Crystal record: Ta2Hf3VC3 (P3m1)

This crystal was built from Ta2Nb3VC3 (P3m1; itself made from Ta2C by substitution) by replacing Nb by Hf.

The geometry is from r2SCAN (500 eV cutoff) under symmetry constraints. Values from the hybrid HSE06, PBEsol and the machine-learned potential PET-OMAD-S follow a separate relaxation.

Computing times, on virtual CPUs of a shared AMD EPYC server
Method | k-points | One run
r2SCAN | 12×12×2 | 61 s on 1 CPU
PBEsol | 12×12×2 | 41 s on 1 CPU
r2SCAN+D3(BJ) | 12×12×2 | 40 s on 1 CPU
HSE06 | 11×11×2 | 58 s on 6 CPUs
PET-OMAD-S | n/a | under 1 s on 1 CPU
One run is the wall time to compute the 9-atom cell from scratch, at fixed geometry with those k-points, plus any analysis of its bands, orbitals and charges, which differs between methods.

The formation energy's elemental references include diamond-cubic C. HSE06 tends to make a metal's bands too wide and its moments too large, so a GGA is often nearer to measurement. The density of states is a broadened average over interpolated bands, and can be 20% or more from the value at the Fermi level itself.

The crystal is trigonal (P3m1). Its primitive cell in fractional coordinates:
a, b, c = 3.155, 3.155, 15.141 Å; α, β, γ = 90°, 90°, 120°
C 0 0 0.012
C 0 0 0.3154
C 0 0 0.6726
V 0.3333 0.6667 0.0813
Hf 0.3333 0.6667 0.4054
Hf 0.6667 0.3333 0.5864
Hf 0.3333 0.6667 0.7601
Ta 0.6667 0.3333 0.2364
Ta 0.6667 0.3333 0.9302

Formation energy (eV/atom): r2SCAN gives −0.640, HSE06 gives −0.628, PBEsol gives −0.572, PET-OMAD-S gives −0.608
Volume per atom (Å³): r2SCAN gives 14.50, HSE06 gives 14.47, PBEsol gives 14.21, PET-OMAD-S gives 14.25
Bulk modulus (GPa): PET-OMAD-S gives 172
Density of states at E_F (states/eV per atom): r2SCAN gives 0.69, HSE06 gives 0.55, PBEsol gives 0.76
Highest phonon at Γ (cm⁻¹): PBEsol gives 626, PET-OMAD-S gives 674

It has no band gap in r2SCAN, and the states at the Fermi level are mainly Hf d, Ta d and V d. It has none in HSE06 either.

At 0 K, PBEsol finds it unstable, with imaginary vibration at the zone centre (down to 36i cm⁻¹).